Orthorhombic PbSnO2S from first principles

This crystal was modelled from PbTiO2S (Pmm2; itself made from PbTiO3 by substitution) by replacing Ti by Sn.

PBEsol: plane-wave DFT (VASP), gave the structure
MACE-MPA-0: machine-learned potential, relaxed for itself

Computing times, on virtual CPUs of a shared server
Method | k-points | One run
PBEsol (VASP) | 7×9×8 | 1.7 min on 1 CPU
r2SCAN (VASP) | 7×9×8 | 4.4 min on 1 CPU
MACE-MPA-0 | n/a | under 1 s on 1 CPU
One run is the wall time to compute the 5-atom cell from scratch, at fixed geometry with those k-points, plus any analysis of its bands, orbitals and charges, which differs between methods.

A machine-learned potential finds that this structure, once disturbed, distorts and gains at least 206 meV per atom. The density of states is a broadened average over interpolated bands, and can be 20% or more from the value at the Fermi level itself. The orbitals' densities at the program's own Fermi level add up to more than the PBEsol density of states. Two such values in three are over 10% too low, and some by half. The formation energy's elemental references include the S8 molecule.

The crystal is orthorhombic (Pmm2). Its primitive cell in extended XYZ format, in Å:
5
Lattice="5.0354 0 0 0 4.0973 0 0 0 4.093" pbc="T T T"
O 2.518 0 1.936
O 2.518 2.049 0.098
S 0 2.049 2.328
Sn 2.518 2.049 2.157
Pb 0 0 0.399

Property | PBEsol | MACE-MPA-0
Formation energy (eV/atom) | −0.957 | −0.974
Volume per atom (Å³) | 16.89 | 17.90
Density of states at E_F (states/eV per atom) | 0.05 | n/a

It has no band gap in PBEsol, and the states at the Fermi level are mainly O p and S p.

At 0 K, MACE-MPA-0 finds it unstable, with imaginary vibration at the zone centre (down to 161i cm⁻¹).